Relaxed structures: MnCo2Si

The amount of Fe in MnCo2Si was varied, by putting it in place of one Co atom in cells of 32, 16 and 8 atoms. In each cell the atoms and the lattice relaxed.

Fe substituting for Co in MnCo2Si (Fm-3m), 6.25% Fe, spin-polarized, relaxed in LDA (VASP):
{"group": "F-43m", "cell": {"a": 11.019}, "sites": [["Co", "4b", 0, 0, 0.5], ["Co", "4c", 0.25, 0.25, 0.25], ["Co", "4d", 0.25, 0.25, 0.75], ["Co", "24f", 0, 0, 0.2505], ["Co", "24g", 0.0002, 0.25, 0.25], ["Fe", "4a", 0, 0, 0], ["Mn", "16e", 0.1247, 0.1247, 0.1247], ["Mn", "16e", 0.125, 0.125, 0.625], ["Si", "16e", 0.1246, 0.1246, 0.8754], ["Si", "16e", 0.1251, 0.1251, 0.3749]]}

Fe substituting for Co in MnCo2Si (Fm-3m), 12.5% Fe, spin-polarized, relaxed in LDA (VASP):
{"group": "P-43m", "cell": {"a": 5.507}, "sites": [["Co", "1b", 0.5, 0.5, 0.5], ["Co", "3c", 0, 0.5, 0.5], ["Co", "3d", 0, 0, 0.5], ["Fe", "1a", 0, 0, 0], ["Mn", "4e", 0.2496, 0.2496, 0.2496], ["Si", "4e", 0.2494, 0.2494, 0.7506]]}

Fe substituting for Co in MnCo2Si (Fm-3m), 25% Fe, spin-polarized, relaxed in LDA (VASP):
8
Lattice="2.7537 -2.7537 0 2.7537 2.7537 0 0 0 5.4872" pbc="T T T"
Mn 0 0 0.008
Si 2.754 0 0.004
Co 1.377 -1.377 1.372
Fe 1.377 1.377 1.372
Si 0 0 2.74
Mn 2.754 0 2.736
Co 1.377 -1.377 4.115
Co 1.377 1.377 4.115
